Relaxed structures: Si

In pure Si, every Si atom was replaced by Ge or Sn. Each began in the structure of Si, and the atoms and the lattice relaxed within its symmetry.

Sn (Fd-3m), relaxed in revPBE (Quantum ESPRESSO):
{"group": "Fd-3m", "origin": 2, "cell": {"a": 6.688}, "sites": [["Sn", "8a", 0.125, 0.125, 0.125]]}
